Relaxed structures: Pd3AgCuIn

In Pd3AgCuIn at 2.5 GPa, every Pd atom was replaced by Co, Pt or Au. Each began in the structure of Pd3AgCuIn, and the atoms and the lattice relaxed at 2.5 GPa within its symmetry.

Co3AgCuIn (P-6m2), at 2.5 GPa, spin-polarized, relaxed in PBEsol (VASP):
{"group": "P-6m2", "cell": {"a": 4.251, "c": 5.037}, "sites": [["Ag", "1d", "1/3", "2/3", 0.5], ["Co", "1c", "1/3", "2/3", 0], ["Co", "2g", 0, 0, 0.2494], ["Cu", "1f", "2/3", "1/3", 0.5], ["In", "1e", "2/3", "1/3", 0]]}

Pt3AgCuIn (P-6m2), at 2.5 GPa, relaxed in PBEsol (VASP):
{"group": "P-6m2", "cell": {"a": 4.436, "c": 5.439}, "sites": [["Ag", "1d", "1/3", "2/3", 0.5], ["Cu", "1f", "2/3", "1/3", 0.5], ["In", "1e", "2/3", "1/3", 0], ["Pt", "1c", "1/3", "2/3", 0], ["Pt", "2g", 0, 0, 0.2554]]}
